Relaxed structures: MnFe2Pt4Ni5

A uniaxial stress strained MnFe2Pt4Ni5 along [100]. Positive strain is tensile. Indices refer to the conventional cell of the ordered crystal (Pmm2). On the tetragonal axes of the simpler crystal in which Ni and Pt aren't told apart, [100] is of the type <100>. The atoms and the rest of the lattice relaxed, so that the only stress is the imposed one.

MnFe2Pt4Ni5 (Pmm2), spin-polarized, relaxed in PBEsol (VASP):
{"group": "Pmm2", "cell": {"a": 3.664, "b": 3.684, "c": 11.054}, "sites": [["Fe", "1a", 0, 0, 0.3293], ["Fe", "1a", 0, 0, 0.9905], ["Mn", "1a", 0, 0, 0.6801], ["Ni", "1b", 0, 0.5, 0.5006], ["Ni", "1b", 0, 0.5, 0.8451], ["Ni", "1c", 0.5, 0, 0.1543], ["Ni", "1c", 0.5, 0, 0.8451], ["Ni", "1d", 0.5, 0.5, 0.9925], ["Pt", "1b", 0, 0.5, 0.1515], ["Pt", "1c", 0.5, 0, 0.5028], ["Pt", "1d", 0.5, 0.5, 0.328], ["Pt", "1d", 0.5, 0.5, 0.6802]]}

MnFe2Pt4Ni5 (Pmm2), -3% uniaxial strain along [100], spin-polarized, relaxed in PBEsol (VASP):
{"group": "Pmm2", "cell": {"a": 3.554, "b": 3.729, "c": 11.18}, "sites": [["Fe", "1a", 0, 0, 0.3277], ["Fe", "1a", 0, 0, 0.9913], ["Mn", "1a", 0, 0, 0.6804], ["Ni", "1b", 0, 0.5, 0.5013], ["Ni", "1b", 0, 0.5, 0.8449], ["Ni", "1c", 0.5, 0, 0.1552], ["Ni", "1c", 0.5, 0, 0.8441], ["Ni", "1d", 0.5, 0.5, 0.9917], ["Pt", "1b", 0, 0.5, 0.1514], ["Pt", "1c", 0.5, 0, 0.5028], ["Pt", "1d", 0.5, 0.5, 0.3297], ["Pt", "1d", 0.5, 0.5, 0.6793]]}

MnFe2Pt4Ni5 (Pmm2), -1.5% uniaxial strain along [100], spin-polarized, relaxed in PBEsol (VASP):
{"group": "Pmm2", "cell": {"a": 3.609, "b": 3.705, "c": 11.115}, "sites": [["Fe", "1a", 0, 0, 0.3285], ["Fe", "1a", 0, 0, 0.9909], ["Mn", "1a", 0, 0, 0.6803], ["Ni", "1b", 0, 0.5, 0.5009], ["Ni", "1b", 0, 0.5, 0.845], ["Ni", "1c", 0.5, 0, 0.1547], ["Ni", "1c", 0.5, 0, 0.8446], ["Ni", "1d", 0.5, 0.5, 0.9921], ["Pt", "1b", 0, 0.5, 0.1515], ["Pt", "1c", 0.5, 0, 0.5028], ["Pt", "1d", 0.5, 0.5, 0.3289], ["Pt", "1d", 0.5, 0.5, 0.6798]]}

MnFe2Pt4Ni5 (Pmm2), +1.5% uniaxial strain along [100], spin-polarized, relaxed in PBEsol (VASP):
{"group": "Pmm2", "cell": {"a": 3.664, "b": 3.719, "c": 10.996}, "sites": [["Fe", "1a", 0, 0, 0.0099], ["Fe", "1a", 0, 0, 0.6699], ["Mn", "1a", 0, 0, 0.3201], ["Ni", "1b", 0, 0.5, 0.1544], ["Ni", "1b", 0, 0.5, 0.8462], ["Ni", "1c", 0.5, 0, 0.1549], ["Ni", "1c", 0.5, 0, 0.4997], ["Ni", "1d", 0.5, 0.5, 0.0071], ["Pt", "1b", 0, 0.5, 0.4972], ["Pt", "1c", 0.5, 0, 0.8484], ["Pt", "1d", 0.5, 0.5, 0.3193], ["Pt", "1d", 0.5, 0.5, 0.6728]]}

MnFe2Pt4Ni5 (Pmm2), +3% uniaxial strain along [100], spin-polarized, relaxed in PBEsol (VASP):
{"group": "Pmm2", "cell": {"a": 3.646, "b": 3.773, "c": 10.94}, "sites": [["Fe", "1a", 0, 0, 0.0103], ["Fe", "1a", 0, 0, 0.6692], ["Mn", "1a", 0, 0, 0.3203], ["Ni", "1b", 0, 0.5, 0.1539], ["Ni", "1b", 0, 0.5, 0.8467], ["Ni", "1c", 0.5, 0, 0.155], ["Ni", "1c", 0.5, 0, 0.5], ["Ni", "1d", 0.5, 0.5, 0.0067], ["Pt", "1b", 0, 0.5, 0.4972], ["Pt", "1c", 0.5, 0, 0.8483], ["Pt", "1d", 0.5, 0.5, 0.3188], ["Pt", "1d", 0.5, 0.5, 0.6736]]}

MnFe2Pt4Ni5 (Pmm2), +3% uniaxial strain along [100], other dimensions held, spin-polarized, relaxed in PBEsol (VASP):
{"group": "Pmm2", "cell": {"a": 3.684, "b": 3.773, "c": 11.054}, "sites": [["Fe", "1a", 0, 0, 0.01], ["Fe", "1a", 0, 0, 0.6693], ["Mn", "1a", 0, 0, 0.3205], ["Ni", "1b", 0, 0.5, 0.1541], ["Ni", "1b", 0, 0.5, 0.8463], ["Ni", "1c", 0.5, 0, 0.1548], ["Ni", "1c", 0.5, 0, 0.5003], ["Ni", "1d", 0.5, 0.5, 0.0066], ["Pt", "1b", 0, 0.5, 0.4973], ["Pt", "1c", 0.5, 0, 0.8483], ["Pt", "1d", 0.5, 0.5, 0.3192], ["Pt", "1d", 0.5, 0.5, 0.6733]]}
